Relaxed structures: Cd4HgS4Se

In Cd4HgS4Se, every Hg atom was replaced by Be, Mg or Pb. Each began in the structure of Cd4HgS4Se, and the atoms and the lattice relaxed within its symmetry.

Cd4HgS4Se (R3m), relaxed in SG4 (VASP):
{"group": "R3m", "cell": {"a": 4.169, "c": 51.041}, "sites": [["Cd", "3a", 0, 0, 0.2004], ["Cd", "3a", 0, 0, 0.4021], ["Cd", "3a", 0, 0, 0.599], ["Cd", "3a", 0, 0, 0.9976], ["Hg", "3a", 0, 0, 0.801], ["S", "3a", 0, 0, 0.1508], ["S", "3a", 0, 0, 0.5495], ["S", "3a", 0, 0, 0.7511], ["S", "3a", 0, 0, 0.9482], ["Se", "3a", 0, 0, 0.3504]]}

Cd4HgS4Se (R3m), relaxed in r2SCAN0+SOC (our DFT code):
{"group": "R3m", "cell": {"a": 4.178, "c": 51.177}, "sites": [["Cd", "3a", 0, 0, 0.2001], ["Cd", "3a", 0, 0, 0.4022], ["Cd", "3a", 0, 0, 0.599], ["Cd", "3a", 0, 0, 0.9978], ["Hg", "3a", 0, 0, 0.801], ["S", "3a", 0, 0, 0.1505], ["S", "3a", 0, 0, 0.5494], ["S", "3a", 0, 0, 0.7513], ["S", "3a", 0, 0, 0.9483], ["Se", "3a", 0, 0, 0.3505]]}

Cd4HgS4Se (R3m), relaxed in WC (SIESTA):
{"group": "R3m", "cell": {"a": 4.152, "c": 50.711}, "sites": [["Cd", "3a", 0, 0, 0.2003], ["Cd", "3a", 0, 0, 0.4022], ["Cd", "3a", 0, 0, 0.599], ["Cd", "3a", 0, 0, 0.9975], ["Hg", "3a", 0, 0, 0.8014], ["S", "3a", 0, 0, 0.1506], ["S", "3a", 0, 0, 0.5493], ["S", "3a", 0, 0, 0.7512], ["S", "3a", 0, 0, 0.948], ["Se", "3a", 0, 0, 0.3504]]}

Cd4BeS4Se (R3m), unstable to distortion according to a learned potential, relaxed in HSE06 (our DFT code):
{"group": "R3m", "cell": {"a": 4.049, "c": 50.428}, "sites": [["Be", "3a", 0, 0, 0.2006], ["Cd", "3a", 0, 0, 0.0011], ["Cd", "3a", 0, 0, 0.4032], ["Cd", "3a", 0, 0, 0.5931], ["Cd", "3a", 0, 0, 0.8057], ["S", "3a", 0, 0, 0.0508], ["S", "3a", 0, 0, 0.2413], ["S", "3a", 0, 0, 0.4532], ["S", "3a", 0, 0, 0.8559], ["Se", "3a", 0, 0, 0.6451]]}

Cd4BeS4Se (R3m), unstable to distortion according to a learned potential, relaxed in PBEsol (our DFT code):
{"group": "R3m", "cell": {"a": 4.007, "c": 50.019}, "sites": [["Be", "3a", 0, 0, 0.7998], ["Cd", "3a", 0, 0, 0.1943], ["Cd", "3a", 0, 0, 0.4068], ["Cd", "3a", 0, 0, 0.5967], ["Cd", "3a", 0, 0, 0.9987], ["S", "3a", 0, 0, 0.1441], ["S", "3a", 0, 0, 0.5468], ["S", "3a", 0, 0, 0.7588], ["S", "3a", 0, 0, 0.9491], ["Se", "3a", 0, 0, 0.3549]]}

Cd4BeS4Se (R3m), unstable to distortion according to a learned potential, relaxed in r2SCAN (our DFT code):
{"group": "R3m", "cell": {"a": 4.042, "c": 50.488}, "sites": [["Be", "3a", 0, 0, 0.2006], ["Cd", "3a", 0, 0, 0.0012], ["Cd", "3a", 0, 0, 0.4033], ["Cd", "3a", 0, 0, 0.5932], ["Cd", "3a", 0, 0, 0.8057], ["S", "3a", 0, 0, 0.0508], ["S", "3a", 0, 0, 0.2412], ["S", "3a", 0, 0, 0.4531], ["S", "3a", 0, 0, 0.8558], ["Se", "3a", 0, 0, 0.6451]]}

Cd4BeS4Se (R3m), unstable to distortion according to a learned potential, relaxed in SG4 (VASP):
{"group": "R3m", "cell": {"a": 4.006, "c": 50.147}, "sites": [["Be", "3a", 0, 0, 0.7999], ["Cd", "3a", 0, 0, 0.194], ["Cd", "3a", 0, 0, 0.4069], ["Cd", "3a", 0, 0, 0.5965], ["Cd", "3a", 0, 0, 0.9987], ["S", "3a", 0, 0, 0.1439], ["S", "3a", 0, 0, 0.5468], ["S", "3a", 0, 0, 0.759], ["S", "3a", 0, 0, 0.9491], ["Se", "3a", 0, 0, 0.3551]]}

Cd4BeS4Se (R3m), unstable to distortion according to a learned potential, relaxed in r2SCAN0+SOC (our DFT code):
{"group": "R3m", "cell": {"a": 4.03, "c": 50.28}, "sites": [["Be", "3a", 0, 0, 0.2006], ["Cd", "3a", 0, 0, 0.0011], ["Cd", "3a", 0, 0, 0.4032], ["Cd", "3a", 0, 0, 0.5933], ["Cd", "3a", 0, 0, 0.8057], ["S", "3a", 0, 0, 0.0508], ["S", "3a", 0, 0, 0.2414], ["S", "3a", 0, 0, 0.4531], ["S", "3a", 0, 0, 0.8558], ["Se", "3a", 0, 0, 0.6452]]}

Cd4MgS4Se (R3m), relaxed in HSE06 (our DFT code):
{"group": "R3m", "cell": {"a": 4.166, "c": 51.066}, "sites": [["Cd", "3a", 0, 0, 0.1985], ["Cd", "3a", 0, 0, 0.4034], ["Cd", "3a", 0, 0, 0.5984], ["Cd", "3a", 0, 0, 0.9981], ["Mg", "3a", 0, 0, 0.8013], ["S", "3a", 0, 0, 0.1485], ["S", "3a", 0, 0, 0.5485], ["S", "3a", 0, 0, 0.7534], ["S", "3a", 0, 0, 0.9483], ["Se", "3a", 0, 0, 0.3515]]}

Cd4MgS4Se (R3m), relaxed in SG4 (VASP):
{"group": "R3m", "cell": {"a": 4.135, "c": 50.612}, "sites": [["Cd", "3a", 0, 0, 0.002], ["Cd", "3a", 0, 0, 0.4016], ["Cd", "3a", 0, 0, 0.5965], ["Cd", "3a", 0, 0, 0.8015], ["Mg", "3a", 0, 0, 0.1985], ["S", "3a", 0, 0, 0.0518], ["S", "3a", 0, 0, 0.2466], ["S", "3a", 0, 0, 0.4515], ["S", "3a", 0, 0, 0.8515], ["Se", "3a", 0, 0, 0.6484]]}

Cd4MgS4Se (R3m), relaxed in r2SCAN0+SOC (our DFT code):
{"group": "R3m", "cell": {"a": 4.146, "c": 50.849}, "sites": [["Cd", "3a", 0, 0, 0.1985], ["Cd", "3a", 0, 0, 0.4033], ["Cd", "3a", 0, 0, 0.5985], ["Cd", "3a", 0, 0, 0.9981], ["Mg", "3a", 0, 0, 0.8013], ["S", "3a", 0, 0, 0.1485], ["S", "3a", 0, 0, 0.5486], ["S", "3a", 0, 0, 0.7534], ["S", "3a", 0, 0, 0.9483], ["Se", "3a", 0, 0, 0.3515]]}

Cd4PbS4Se (R3m), unstable to distortion according to a learned potential, relaxed in HSE06 (our DFT code):
{"group": "R3m", "cell": {"a": 4.232, "c": 54.124}, "sites": [["Cd", "3a", 0, 0, 0.0041], ["Cd", "3a", 0, 0, 0.3991], ["Cd", "3a", 0, 0, 0.6038], ["Cd", "3a", 0, 0, 0.7941], ["Pb", "3a", 0, 0, 0.1997], ["S", "3a", 0, 0, 0.0516], ["S", "3a", 0, 0, 0.2555], ["S", "3a", 0, 0, 0.4468], ["S", "3a", 0, 0, 0.8418], ["Se", "3a", 0, 0, 0.6533]]}

Cd4PbS4Se (R3m), unstable to distortion according to a learned potential, relaxed in PBEsol (our DFT code):
{"group": "R3m", "cell": {"a": 4.187, "c": 53.566}, "sites": [["Cd", "3a", 0, 0, 0.2059], ["Cd", "3a", 0, 0, 0.3962], ["Cd", "3a", 0, 0, 0.6009], ["Cd", "3a", 0, 0, 0.9958], ["Pb", "3a", 0, 0, 0.8], ["S", "3a", 0, 0, 0.1584], ["S", "3a", 0, 0, 0.5533], ["S", "3a", 0, 0, 0.7445], ["S", "3a", 0, 0, 0.9484], ["Se", "3a", 0, 0, 0.3468]]}

Cd4PbS4Se (R3m), unstable to distortion according to a learned potential, relaxed in r2SCAN (our DFT code):
{"group": "R3m", "cell": {"a": 4.222, "c": 54.101}, "sites": [["Cd", "3a", 0, 0, 0.0042], ["Cd", "3a", 0, 0, 0.3991], ["Cd", "3a", 0, 0, 0.6039], ["Cd", "3a", 0, 0, 0.794], ["Pb", "3a", 0, 0, 0.1998], ["S", "3a", 0, 0, 0.0516], ["S", "3a", 0, 0, 0.2556], ["S", "3a", 0, 0, 0.4467], ["S", "3a", 0, 0, 0.8416], ["Se", "3a", 0, 0, 0.6533]]}

Cd4PbS4Se (R3m), unstable to distortion according to a learned potential, relaxed in SG4 (VASP):
{"group": "R3m", "cell": {"a": 4.193, "c": 53.618}, "sites": [["Cd", "3a", 0, 0, 0.2058], ["Cd", "3a", 0, 0, 0.3963], ["Cd", "3a", 0, 0, 0.6008], ["Cd", "3a", 0, 0, 0.9957], ["Pb", "3a", 0, 0, 0.8], ["S", "3a", 0, 0, 0.1582], ["S", "3a", 0, 0, 0.5532], ["S", "3a", 0, 0, 0.7446], ["S", "3a", 0, 0, 0.9483], ["Se", "3a", 0, 0, 0.3469]]}

Cd4PbS4Se (R3m), unstable to distortion according to a learned potential, relaxed in r2SCAN0+SOC (our DFT code):
{"group": "R3m", "cell": {"a": 4.204, "c": 53.991}, "sites": [["Cd", "3a", 0, 0, 0.2061], ["Cd", "3a", 0, 0, 0.396], ["Cd", "3a", 0, 0, 0.601], ["Cd", "3a", 0, 0, 0.9958], ["Pb", "3a", 0, 0, 0.8003], ["S", "3a", 0, 0, 0.1584], ["S", "3a", 0, 0, 0.5533], ["S", "3a", 0, 0, 0.7442], ["S", "3a", 0, 0, 0.9484], ["Se", "3a", 0, 0, 0.3466]]}

Cd4PbS4Se (R3m), unstable to distortion according to a learned potential, relaxed in WC (SIESTA):
{"group": "R3m", "cell": {"a": 4.177, "c": 53.54}, "sites": [["Cd", "3a", 0, 0, 0.0045], ["Cd", "3a", 0, 0, 0.399], ["Cd", "3a", 0, 0, 0.604], ["Cd", "3a", 0, 0, 0.7937], ["Pb", "3a", 0, 0, 0.2004], ["S", "3a", 0, 0, 0.0517], ["S", "3a", 0, 0, 0.2557], ["S", "3a", 0, 0, 0.4464], ["S", "3a", 0, 0, 0.8412], ["Se", "3a", 0, 0, 0.6534]]}

Cd4PbS4Se (R3m), held on the lattice of Cd4HgS4Se, relaxed in HSE06 (our DFT code):
{"group": "R3m", "cell": {"a": 4.203, "c": 51.486}, "sites": [["Cd", "3a", 0, 0, 0.0036], ["Cd", "3a", 0, 0, 0.3985], ["Cd", "3a", 0, 0, 0.6031], ["Cd", "3a", 0, 0, 0.7933], ["Pb", "3a", 0, 0, 0.1999], ["S", "3a", 0, 0, 0.0523], ["S", "3a", 0, 0, 0.2561], ["S", "3a", 0, 0, 0.4473], ["S", "3a", 0, 0, 0.8421], ["Se", "3a", 0, 0, 0.6537]]}

Cd4PbS4Se (R3m), held on the lattice of Cd4HgS4Se, relaxed in PBEsol (our DFT code):
{"group": "R3m", "cell": {"a": 4.162, "c": 50.952}, "sites": [["Cd", "3a", 0, 0, 0.2069], ["Cd", "3a", 0, 0, 0.397], ["Cd", "3a", 0, 0, 0.6016], ["Cd", "3a", 0, 0, 0.9963], ["Pb", "3a", 0, 0, 0.7998], ["S", "3a", 0, 0, 0.1581], ["S", "3a", 0, 0, 0.5526], ["S", "3a", 0, 0, 0.7437], ["S", "3a", 0, 0, 0.9476], ["Se", "3a", 0, 0, 0.3464]]}

Cd4PbS4Se (R3m), held on the lattice of Cd4HgS4Se, relaxed in r2SCAN (our DFT code):
{"group": "R3m", "cell": {"a": 4.2, "c": 51.411}, "sites": [["Cd", "3a", 0, 0, 0.2069], ["Cd", "3a", 0, 0, 0.3969], ["Cd", "3a", 0, 0, 0.6016], ["Cd", "3a", 0, 0, 0.9963], ["Pb", "3a", 0, 0, 0.8], ["S", "3a", 0, 0, 0.1581], ["S", "3a", 0, 0, 0.5527], ["S", "3a", 0, 0, 0.7437], ["S", "3a", 0, 0, 0.9476], ["Se", "3a", 0, 0, 0.3462]]}

Cd4PbS4Se (R3m), held on the lattice of Cd4HgS4Se, relaxed in SG4 (VASP):
{"group": "R3m", "cell": {"a": 4.169, "c": 51.042}, "sites": [["Cd", "3a", 0, 0, 0.0038], ["Cd", "3a", 0, 0, 0.3984], ["Cd", "3a", 0, 0, 0.6029], ["Cd", "3a", 0, 0, 0.7932], ["Pb", "3a", 0, 0, 0.2001], ["S", "3a", 0, 0, 0.0525], ["S", "3a", 0, 0, 0.2561], ["S", "3a", 0, 0, 0.4474], ["S", "3a", 0, 0, 0.842], ["Se", "3a", 0, 0, 0.6536]]}

Cd4PbS4Se (R3m), held on the lattice of Cd4HgS4Se, relaxed in r2SCAN0+SOC (our DFT code):
{"group": "R3m", "cell": {"a": 4.178, "c": 51.178}, "sites": [["Cd", "3a", 0, 0, 0.0036], ["Cd", "3a", 0, 0, 0.3983], ["Cd", "3a", 0, 0, 0.6032], ["Cd", "3a", 0, 0, 0.793], ["Pb", "3a", 0, 0, 0.1999], ["S", "3a", 0, 0, 0.0524], ["S", "3a", 0, 0, 0.2565], ["S", "3a", 0, 0, 0.4473], ["S", "3a", 0, 0, 0.8419], ["Se", "3a", 0, 0, 0.6539]]}
